Relaxed structures: ZrTiMo2C4

Films of ZrTiMo2C4 with (010) faces were cut to different thicknesses. Each has the bulk's composition, and bare surfaces. Indices refer to the conventional cell of the ordered crystal (C2/m). On the hexagonal axes of the simpler crystal in which Ti and Zr aren't told apart, (010) is of the type {11-20}. The in-plane lattice was held at the bulk's, and all atoms relaxed.

ZrTiMo2C4 (C2/m), relaxed in LDA (CP2K):
{"group": "C2/m", "cell": {"a": 10.277, "b": 3.068, "c": 5.384, "beta": 99.75}, "sites": [["C", "4i", 0.1225, 0, 0.8843], ["C", "4i", 0.1328, 0.5, 0.3665], ["Mo", "4i", 0.2496, 0, 0.2322], ["Ti", "2b", 0, 0.5, 0], ["Zr", "2c", 0, 0, 0.5]]}

The (010) surface of ZrTiMo2C4 (C2/m), 4.6 Å film, relaxed in PBEsol (GPAW):
24
Lattice="5.4167 0 0 -1.7475 10.1914 0 0 0 16.0843" pbc="T T F"
C 1.796 1.398 6.488
C -0.145 3.771 6.482
Zr 1.835 5.096 6.486
C 3.814 6.42 6.482
C 1.873 8.793 6.488
Ti 0 0 6.655
Mo 3.657 2.59 6.73
Mo 0.013 7.602 6.73
Zr 2.708 0 8.042
C 4.578 1.298 8.042
Mo 0.969 2.496 8.042
C 2.726 3.852 8.042
Ti -0.874 5.096 8.042
C 0.943 6.34 8.042
Mo 2.7 7.695 8.042
C -0.908 8.894 8.042
Ti 0 0 9.429
Mo 3.657 2.59 9.354
Mo 0.013 7.602 9.354
C 1.796 1.398 9.596
C -0.145 3.771 9.602
Zr 1.835 5.096 9.598
C 3.814 6.42 9.602
C 1.873 8.793 9.596

The (010) surface of ZrTiMo2C4 (C2/m), 4.6 Å film, relaxed in LDA (CP2K):
24
Lattice="5.3839 -0.0011 0 -1.739 10.1283 0 0 0 16.0843" pbc="T T F"
C 1.786 1.384 6.503
C -0.14 3.755 6.508
Zr 1.822 5.064 6.492
C 3.785 6.373 6.508
C 1.859 8.743 6.503
Ti 0 0 6.664
Mo 3.63 2.568 6.733
Mo 0.015 7.559 6.733
Zr 2.692 -0.001 8.042
C 4.551 1.278 8.042
Mo 0.956 2.486 8.042
C 2.711 3.831 8.042
Ti -0.87 5.064 8.042
C 0.934 6.296 8.042
Mo 2.689 7.641 8.042
C -0.906 8.849 8.042
Ti 0 0 9.42
Mo 3.63 2.568 9.351
Mo 0.015 7.559 9.351
C 1.786 1.384 9.581
C -0.14 3.755 9.576
Zr 1.822 5.064 9.592
C 3.785 6.373 9.576
C 1.859 8.743 9.581

The (010) surface of ZrTiMo2C4 (C2/m), 6.2 Å film, relaxed in PBEsol (GPAW):
32
Lattice="5.4167 0 0 -1.7475 10.1914 0 0 0 17.6265" pbc="T T F"
C 1.873 1.435 6.466
C -0.139 3.757 6.515
Zr 1.835 5.096 6.485
C 3.809 6.434 6.515
C 1.796 8.756 6.466
Ti 0 0 6.66
Mo 3.636 2.563 6.798
Mo 0.033 7.628 6.798
Mo 0.903 2.54 7.916
Mo 2.767 7.652 7.916
Zr 2.708 0 7.977
C 4.587 1.273 8.009
C 2.737 3.818 8.016
Ti -0.874 5.096 7.988
C 0.932 6.373 8.016
C -0.918 8.919 8.009
Ti 0 0 9.638
C 1.806 1.277 9.611
C -0.044 3.823 9.617
Zr 1.835 5.096 9.649
C 3.714 6.368 9.617
C 1.863 8.914 9.611
Mo 3.64 2.556 9.711
Mo 0.029 7.635 9.711
Mo 0.907 2.533 10.828
Mo 2.762 7.659 10.828
Ti -0.874 5.096 10.967
Zr 2.708 0 11.141
C 4.682 1.339 11.112
C -1.013 8.853 11.112
C 2.67 3.66 11.16
C 0.999 6.531 11.16

The (010) surface of ZrTiMo2C4 (C2/m), 6.2 Å film, relaxed in LDA (CP2K):
32
Lattice="5.3839 -0.0011 0 -1.739 10.1283 0 0 0 17.6265" pbc="T T F"
C 1.856 1.418 6.489
C -0.137 3.743 6.54
Zr 1.822 5.064 6.49
C 3.782 6.384 6.54
C 1.789 8.709 6.489
Ti 0 0 6.679
Mo 3.609 2.543 6.8
Mo 0.035 7.584 6.8
Mo 0.892 2.526 7.927
Mo 2.753 7.601 7.927
Zr 2.692 -0.001 7.989
C 4.56 1.257 8.015
C 2.722 3.797 8.018
Ti -0.87 5.064 7.99
C 0.922 6.33 8.018
C -0.915 8.87 8.015
Ti 0 0 9.637
C 1.792 1.266 9.609
C -0.045 3.806 9.611
Zr 1.822 5.064 9.637
C 3.69 6.321 9.611
C 1.853 8.861 9.609
Mo 3.622 2.537 9.7
Mo 0.023 7.59 9.7
Mo 0.905 2.52 10.826
Mo 2.74 7.607 10.826
Ti -0.87 5.064 10.947
Zr 2.692 -0.001 11.136
C 4.651 1.32 11.086
C 2.659 3.645 11.138
C 0.986 6.482 11.138
C -1.006 8.807 11.086

The (010) surface of ZrTiMo2C4 (C2/m), 7.7 Å film, relaxed in PBEsol (GPAW):
40
Lattice="5.4167 0 0 -1.7475 10.1914 0 0 0 19.1686" pbc="T T F"
C 1.86 1.437 6.463
C -0.152 3.759 6.473
Zr 1.835 5.096 6.478
C 3.821 6.433 6.473
C 1.809 8.754 6.463
Ti 0 0 6.675
Mo 3.66 2.567 6.77
Mo 0.009 7.624 6.77
Mo 0.919 2.524 7.931
Mo 2.75 7.667 7.931
Zr 2.708 0 7.987
C 4.583 1.278 8.028
C 2.763 3.814 8.007
Ti -0.874 5.096 8.012
C 0.906 6.378 8.007
C -0.914 8.913 8.028
Ti 0 0 9.584
C 1.754 1.331 9.584
Mo 3.674 2.574 9.584
C -0.025 3.801 9.584
Zr 1.835 5.096 9.584
C 3.694 6.391 9.584
Mo -0.004 7.618 9.584
C 1.915 8.861 9.584
C 4.583 1.278 11.141
C -0.914 8.913 11.141
Zr 2.708 0 11.181
Mo 0.919 2.524 11.238
C 2.763 3.814 11.161
Ti -0.874 5.096 11.156
C 0.906 6.378 11.161
Mo 2.75 7.667 11.238
Mo 3.66 2.567 12.399
Mo 0.009 7.624 12.399
Ti 0 0 12.494
C 1.86 1.437 12.706
C -0.152 3.759 12.696
Zr 1.835 5.096 12.691
C 3.821 6.433 12.696
C 1.809 8.754 12.706

The (010) surface of ZrTiMo2C4 (C2/m), 7.7 Å film, relaxed in LDA (CP2K):
40
Lattice="5.3839 -0.0011 0 -1.739 10.1283 0 0 0 19.1686" pbc="T T F"
C 1.846 1.418 6.487
C -0.148 3.747 6.509
Zr 1.822 5.064 6.492
C 3.793 6.38 6.509
C 1.799 8.71 6.487
Ti 0 0 6.693
Mo 3.63 2.546 6.778
Mo 0.015 7.581 6.778
Mo 0.907 2.512 7.944
Mo 2.738 7.615 7.944
Zr 2.692 -0.001 8
C 4.557 1.26 8.036
C 2.748 3.791 8.019
Ti -0.87 5.064 8.021
C 0.897 6.336 8.019
C -0.912 8.867 8.036
Ti 0 0 9.584
C 1.739 1.32 9.584
Mo 3.657 2.555 9.584
C -0.027 3.783 9.584
Zr 1.822 5.064 9.584
C 3.672 6.344 9.584
Mo -0.012 7.572 9.584
C 1.906 8.807 9.584
C 4.557 1.26 11.133
C 2.748 3.791 11.15
Ti -0.87 5.064 11.147
C 0.897 6.336 11.15
C -0.912 8.867 11.133
Zr 2.692 -0.001 11.169
Mo 0.907 2.512 11.225
Mo 2.738 7.615 11.225
Mo 3.63 2.546 12.39
Mo 0.015 7.581 12.39
Ti 0 0 12.475
C 1.846 1.418 12.682
C -0.148 3.747 12.659
Zr 1.822 5.064 12.676
C 3.793 6.38 12.659
C 1.799 8.71 12.682
